Relaxed structures: Zr4V3N7

The amount of Sc in Zr4V3N7 was varied, by putting it in place of one Zr atom (site 2 of 4) in cells of 42 and 14 atoms. In each cell the atoms and the lattice relaxed.

Zr4V3N7 (R3m), relaxed in PBEsol:
{"group": "R3m", "cell": {"a": 3.109, "c": 51.948}, "sites": [["N", "3a", 0, 0, 0.1482], ["N", "3a", 0, 0, 0.2841], ["N", "3a", 0, 0, 0.4305], ["N", "3a", 0, 0, 0.5751], ["N", "3a", 0, 0, 0.711], ["N", "3a", 0, 0, 0.8579], ["N", "3a", 0, 0, 0.9929], ["V", "3a", 0, 0, 0.5032], ["V", "3a", 0, 0, 0.6373], ["V", "3a", 0, 0, 0.9313], ["Zr", "3a", 0, 0, 0.0706], ["Zr", "3a", 0, 0, 0.2161], ["Zr", "3a", 0, 0, 0.3522], ["Zr", "3a", 0, 0, 0.7895]]}

Zr4V3N7 (R3m), relaxed in HSE06:
{"group": "R3m", "cell": {"a": 3.149, "c": 51.232}, "sites": [["N", "3a", 0, 0, 0.0066], ["N", "3a", 0, 0, 0.1412], ["N", "3a", 0, 0, 0.2897], ["N", "3a", 0, 0, 0.4255], ["N", "3a", 0, 0, 0.5689], ["N", "3a", 0, 0, 0.7159], ["N", "3a", 0, 0, 0.8523], ["V", "3a", 0, 0, 0.0662], ["V", "3a", 0, 0, 0.3654], ["V", "3a", 0, 0, 0.4967], ["Zr", "3a", 0, 0, 0.2099], ["Zr", "3a", 0, 0, 0.6478], ["Zr", "3a", 0, 0, 0.784], ["Zr", "3a", 0, 0, 0.9298]]}

Sc substituting for Zr (site 2 of 4) in Zr4V3N7 (R3m), 8.33% Sc, relaxed in r2SCAN (doubtful: the cells may differ in a second way, such as a distortion that only some of them made, so their differences needn't come from the stated change):
42
Lattice="-0.0048 5.4305 0.0005 4.6957 2.7111 0.001 -1.5682 -0.9054 -17.4316" pbc="T T T"
Zr 1.558 0.9 -16.429
Zr 0.011 3.623 -16.425
Zr 3.138 3.629 -16.425
N 0.006 0.003 -15.103
N 1.565 2.718 -15.093
N 3.131 5.427 -15.093
Zr 0.001 1.799 -13.72
Zr 3.142 1.814 -13.718
Zr 1.554 4.532 -13.72
N 1.562 0.902 -12.331
N -0.002 3.63 -12.331
N 3.138 3.614 -12.33
Sc 0.002 0.001 -11.004
Zr 1.565 2.713 -10.992
Zr 3.127 5.429 -10.992
N 0 1.788 -9.723
N 3.149 1.818 -9.72
N 1.543 4.537 -9.722
V 0.012 3.616 -8.58
V 3.132 3.633 -8.58
V 1.563 0.902 -8.545
N 0.006 0.003 -7.434
N 1.563 2.71 -7.438
N 3.124 5.429 -7.438
Zr 3.12 1.801 -6.169
Zr -0.007 1.807 -6.144
Zr 1.556 4.52 -6.143
N 1.559 0.9 -4.85
N -0.01 3.639 -4.81
N 3.141 3.602 -4.809
V -0.093 -0.054 -3.568
V 1.586 2.866 -3.632
V 3.271 5.371 -3.631
N 3.003 1.734 -2.559
N 0.034 1.852 -2.56
N 1.616 4.534 -2.559
V 1.331 0.769 -1.609
V 3.252 3.504 -1.519
V -0.04 3.783 -1.519
N 0.004 0.002 -0.295
N 1.569 2.717 -0.313
N 3.133 5.431 -0.312

Sc substituting for Zr (site 2 of 4) in Zr4V3N7 (R3m), 8.33% Sc, relaxed in PBEsol (doubtful: the cells may differ in a second way, such as a distortion that only some of them made, so their differences needn't come from the stated change):
42
Lattice="-0.0004 5.3673 -0.0014 4.6477 2.6833 -0.0029 -1.5412 -0.8898 -17.3708" pbc="T T T"
Zr 1.551 0.896 -16.374
Zr 0.013 3.579 -16.376
Zr 3.105 3.589 -16.377
N 0.008 0.005 -15.045
N 1.552 2.689 -15.039
N 3.105 5.367 -15.04
Zr 0.006 1.787 -13.67
Zr 3.107 1.794 -13.673
Zr 1.55 4.479 -13.671
N 1.546 0.893 -12.291
N 0.006 3.591 -12.293
N 3.113 3.577 -12.295
Sc 0.006 0.003 -10.976
Zr 1.556 2.686 -10.962
Zr 3.104 5.372 -10.963
N 0.008 1.768 -9.668
N 3.128 1.806 -9.669
N 1.535 4.49 -9.669
V 1.563 0.903 -8.552
V 0.015 3.58 -8.553
V 3.107 3.59 -8.554
N 0.009 0.005 -7.425
N 1.557 2.685 -7.432
N 3.103 5.374 -7.433
Zr 0.003 1.794 -6.117
Zr 3.097 1.788 -6.119
Zr 1.555 4.473 -6.119
N 1.551 0.896 -4.769
N 0.003 3.603 -4.781
N 3.121 3.569 -4.782
V 1.549 2.785 -3.686
V 3.186 5.316 -3.687
V -0.036 -0.021 -3.598
N 3.034 1.752 -2.56
N 0.028 1.824 -2.541
N 1.593 4.48 -2.543
V 1.352 0.781 -1.502
V 3.227 3.472 -1.496
V -0.028 3.743 -1.495
N 1.55 2.676 -0.362
N 3.093 5.372 -0.364
N -0.016 -0.009 -0.291

Sc substituting for Zr (site 2 of 4) in Zr4V3N7 (R3m), 8.33% Sc, relaxed in HSE06 (doubtful: the cells may differ in a second way, such as a distortion that only some of them made, so their differences needn't come from the stated change):
42
Lattice="-0.0516 5.468 -0.0084 4.6581 2.6893 -0.0169 -1.5058 -0.8693 -17.1606" pbc="T T T"
Zr 1.565 0.904 -16.261
Zr 3.129 3.649 -16.161
Zr 0.015 3.664 -16.152
N 0.051 0.029 -14.905
N 1.56 2.718 -14.88
N 3.083 5.46 -14.889
Zr 0.026 1.795 -13.524
Zr 3.135 1.81 -13.54
Zr 1.516 4.593 -13.532
N 3.115 3.631 -12.158
N 1.577 0.91 -12.111
N -0.008 3.66 -12.15
Sc 0.022 0.013 -10.824
Zr 1.572 2.724 -10.799
Zr 3.094 5.468 -10.807
N 0 1.794 -9.584
N 3.157 1.823 -9.596
N 1.502 4.571 -9.592
V 1.561 0.901 -8.432
V 0.034 3.619 -8.423
V 3.1 3.688 -8.432
N -0.005 -0.003 -7.306
N 1.604 2.713 -7.314
N 3.1 5.501 -7.323
Zr 0.014 1.821 -6.1
Zr 1.533 4.569 -6.109
Zr 3.119 1.801 -6.037
N 1.562 0.902 -4.803
N 3.122 3.639 -4.769
N 0.003 3.663 -4.76
V -0.018 -0.011 -3.478
V 1.667 2.863 -3.494
V 3.261 5.48 -3.503
N 2.991 1.727 -2.573
N 0.067 1.894 -2.508
N 1.622 4.579 -2.517
V 1.268 0.732 -1.577
V 3.164 3.556 -1.637
V -0.048 3.741 -1.628
N -0.022 -0.013 -0.308
N 1.526 2.723 -0.296
N 3.07 5.428 -0.304

Sc substituting for Zr (site 2 of 4) in Zr4V3N7 (R3m), 25% Sc, relaxed in r2SCAN:
14
Lattice="3.1343 0 0 -1.5671 -2.7143 0 0 1.8096 -17.2847" pbc="T T T"
Zr 1.567 0.905 -16.277
N 0 0 -14.958
Zr 1.567 -0.905 -13.602
N 1.567 0.905 -12.248
Sc 0 0 -10.896
N 1.567 -0.905 -9.658
V 0 -1.81 -8.483
N 0 0 -7.382
Zr 1.567 -0.905 -6.111
N 0 -1.81 -4.785
V 0 0 -3.497
N 1.567 -0.905 -2.549
V 0 -1.81 -1.589
N 0 0 -0.315

Sc substituting for Zr (site 2 of 4) in Zr4V3N7 (R3m), 25% Sc, relaxed in PBEsol:
14
Lattice="3.0952 0 0 -1.5476 -2.6805 0 0 1.787 -17.2623" pbc="T T T"
Zr 1.548 0.894 -16.251
N 0 0 -14.927
Zr 1.548 -0.894 -13.575
N 1.548 0.894 -12.217
Sc 0 0 -10.895
N 1.548 -0.894 -9.629
V 0 -1.787 -8.481
N 0 0 -7.397
Zr 1.548 -0.894 -6.103
N 0 -1.787 -4.752
V 0 0 -3.553
N 1.548 -0.894 -2.549
V 0 -1.787 -1.523
N 0 0 -0.352

Sc substituting for Zr (site 2 of 4) in Zr4V3N7 (R3m), 25% Sc, relaxed in HSE06:
14
Lattice="3.1278 0 0 -1.5639 -2.7087 0 0 1.8058 -17.0998" pbc="T T T"
Zr 1.564 0.903 -16.115
N 0 0 -14.818
Zr 1.564 -0.903 -13.472
N 1.564 0.903 -12.12
Sc 0 0 -10.773
N 1.564 -0.903 -9.547
V 0 -1.806 -8.373
N 0 0 -7.287
Zr 1.564 -0.903 -6.038
N 0 -1.806 -4.72
V 0 0 -3.405
N 1.564 -0.903 -2.52
V 0 -1.806 -1.633
N 0 0 -0.329

Sc substituting for Zr (site 2 of 4) in Zr4V3N7 (R3m), 25% Sc, relaxed in HISS:
14
Lattice="3.1255 0 0 -1.5628 -2.7068 0 0 1.8045 -17.0418" pbc="T T T"
Zr 1.563 0.902 -16.068
N 0 0 -14.77
Zr 1.563 -0.902 -13.425
N 1.563 0.902 -12.086
Sc 0 0 -10.726
N 1.563 -0.902 -9.518
V 0 -1.805 -8.344
N 0 0 -7.25
Zr 1.563 -0.902 -6.014
N 0 -1.805 -4.71
V 0 0 -3.38
N 1.563 -0.902 -2.51
V 0 -1.805 -1.651
N 0 0 -0.321
